Relaxed structures: InAlNSb

One point defect at a time was put into InAlNSb: N vacancy; In vacancy; Al-on-In antisite. The perfect cell has 36 atoms. Its lattice was held, and the atoms relaxed.

InAlNSb (P3m1), relaxed in PBEsol (VASP):
{"group": "P3m1", "cell": {"a": 3.877, "c": 6.566}, "sites": [["Al", "1c", "2/3", "1/3", 0.0636], ["In", "1b", "1/3", "2/3", 0.4282], ["N", "1c", "2/3", "1/3", 0.3467], ["Sb", "1b", "1/3", "2/3", 0.8615]]}

A neutral N vacancy in InAlNSb (P3m1), 36-atom cell, relaxed in r2SCAN (VASP):
{"group": "R3m", "cell": {"a": 11.743, "c": 19.563}, "sites": [["Al", "3a", 0, 0, 0.1281], ["Al", "3a", 0, 0, 0.464], ["Al", "3a", 0, 0, 0.8414], ["Al", "18c", 0.0003, 0.3352, 0.7964], ["In", "9b", 0.0991, 0.5495, 0.5822], ["In", "9b", 0.11, 0.22, 0.59], ["In", "9b", 0.1111, 0.2222, 0.2529], ["N", "3a", 0, 0, 0.2231], ["N", "3a", 0, 0, 0.5581], ["N", "18c", 0.0002, 0.3419, 0.8909], ["Sb", "9b", 0.1008, 0.2016, 0.7381], ["Sb", "9b", 0.1109, 0.2217, 0.3981], ["Sb", "9b", 0.111, 0.222, 0.0615]]}

A neutral In vacancy in InAlNSb (P3m1), 36-atom cell, relaxed in r2SCAN (VASP):
{"group": "R3m", "cell": {"a": 11.743, "c": 19.563}, "sites": [["Al", "9b", 0.2093, 0.1046, 0.2429], ["Al", "9b", 0.2175, 0.435, 0.5776], ["Al", "9b", 0.2216, 0.1108, 0.5777], ["In", "3a", 0, 0, 0.3664], ["In", "3a", 0, 0, 0.7031], ["In", "18c", 0.0001, 0.3291, 0.6995], ["N", "9b", 0.1951, 0.3903, 0.6656], ["N", "9b", 0.2201, 0.11, 0.3373], ["N", "9b", 0.222, 0.444, 0.3386], ["Sb", "3a", 0, 0, 0.1621], ["Sb", "3a", 0, 0, 0.5113], ["Sb", "3a", 0, 0, 0.8508], ["Sb", "18c", 0.0006, 0.3293, 0.1764]]}

A neutral In vacancy in InAlNSb (P3m1), 36-atom cell, relaxed in PBEsol (VASP):
{"group": "R3m", "cell": {"a": 11.63, "c": 19.699}, "sites": [["Al", "9b", 0.2065, 0.1033, 0.2437], ["Al", "9b", 0.2177, 0.4353, 0.5777], ["Al", "9b", 0.2221, 0.4441, 0.2453], ["In", "3a", 0, 0, 0.3678], ["In", "3a", 0, 0, 0.7019], ["In", "18c", 0.0032, 0.3364, 0.3659], ["N", "9b", 0.1965, 0.393, 0.6659], ["N", "9b", 0.22, 0.11, 0.338], ["N", "9b", 0.2216, 0.4431, 0.3393], ["Sb", "3a", 0, 0, 0.16], ["Sb", "3a", 0, 0, 0.5114], ["Sb", "3a", 0, 0, 0.8482], ["Sb", "18c", 0.0053, 0.3384, 0.8422]]}

A neutral Al-on-In antisite in InAlNSb (P3m1), 36-atom cell, relaxed in r2SCAN (VASP):
{"group": "R3m", "cell": {"a": 11.743, "c": 19.563}, "sites": [["Al", "3a", 0, 0, 0.027], ["Al", "9b", 0.212, 0.106, 0.9108], ["Al", "9b", 0.2164, 0.1082, 0.2414], ["Al", "9b", 0.2212, 0.4424, 0.2426], ["In", "3a", 0, 0, 0.3675], ["In", "3a", 0, 0, 0.6952], ["In", "18c", 0.0019, 0.3386, 0.6992], ["N", "9b", 0.1908, 0.0954, 0.005], ["N", "9b", 0.2196, 0.1098, 0.3366], ["N", "9b", 0.2213, 0.4426, 0.3373], ["Sb", "3a", 0, 0, 0.1701], ["Sb", "3a", 0, 0, 0.5121], ["Sb", "3a", 0, 0, 0.838], ["Sb", "18c", 0.0029, 0.3357, 0.5123]]}

A neutral Al-on-In antisite in InAlNSb (P3m1), 36-atom cell, relaxed in PBEsol (VASP):
{"group": "R3m", "cell": {"a": 11.63, "c": 19.699}, "sites": [["Al", "3a", 0, 0, 0.0266], ["Al", "9b", 0.2122, 0.1061, 0.9122], ["Al", "9b", 0.2164, 0.1082, 0.2428], ["Al", "9b", 0.2209, 0.4419, 0.2441], ["In", "3a", 0, 0, 0.367], ["In", "3a", 0, 0, 0.6946], ["In", "18c", 0.0021, 0.3302, 0.0315], ["N", "9b", 0.1912, 0.0956, 0.0059], ["N", "9b", 0.2196, 0.1098, 0.3374], ["N", "9b", 0.2215, 0.4429, 0.3383], ["Sb", "3a", 0, 0, 0.1691], ["Sb", "3a", 0, 0, 0.5108], ["Sb", "3a", 0, 0, 0.8371], ["Sb", "18c", 0.0033, 0.3358, 0.5107]]}
